Relaxed structures: Rh2Ga5

Films of Rh2Ga5 with (001) faces were cut to different thicknesses. Each has the bulk's composition, and bare surfaces. The in-plane lattice was held at the bulk's, and all atoms relaxed.

The (001) surface of Rh2Ga5 (C2/c), 3.6 Å film, relaxed in PBEsol:
7
Lattice="6.9166 0 0 -1.6223 4.4514 0 0 0 15.5164" pbc="T T F"
Ga 5.358 2.893 5.832
Ga 1.779 1.465 7.652
Rh -0.022 3.147 7.716
Ga 6.225 0.697 7.757
Rh 3.934 2.697 7.798
Ga 2.132 4.38 7.861
Ga 5.471 2.951 9.682

The (001) surface of Rh2Ga5 (C2/c), 7.1 Å film, relaxed in PBEsol:
14
Lattice="6.9166 0 0 -1.6223 4.4514 0 0 0 19.0642" pbc="T T F"
Ga 4.401 1.156 6.572
Ga 5.048 4.216 7.101
Ga 1.561 3.46 7.196
Rh -0.516 2.217 7.701
Ga 1.647 1.052 8.498
Rh 3.602 2.59 8.512
Ga 4.923 0.547 9.244
Ga -1.173 3.341 9.821
Rh 0.147 1.299 10.552
Ga 2.103 2.837 10.566
Rh 4.266 1.671 11.363
Ga 2.189 0.428 11.868
Ga 3.996 4.123 11.963
Ga -0.651 2.732 12.492

The (001) surface of Rh2Ga5 (C2/c), 10.7 Å film, relaxed in PBEsol:
21
Lattice="6.9166 0 0 -1.6223 4.4514 0 0 0 22.6175" pbc="T T F"
Ga 3.622 1.303 6.827
Ga 4.862 4.118 6.893
Ga 0.798 3.637 7.294
Rh 5.819 1.897 7.691
Ga 1.368 1.466 8.516
Rh 3.214 3.262 8.655
Ga -0.963 3.661 9.44
Ga 4.17 1.105 9.604
Rh -0.353 1.386 10.527
Ga 1.472 3.144 10.589
Ga 4.338 3.425 11.289
Ga 1.45 0.613 12.029
Rh 3.978 0.451 12.093
Ga 5.989 1.781 13.009
Ga 2.99 2.591 13.179
Rh 5.328 4.046 13.962
Ga 0.985 3.854 14.101
Rh 4.22 1.319 14.926
Ga 1.646 1.434 15.315
Ga 3.521 3.635 15.727
Ga -0.636 2.283 15.788
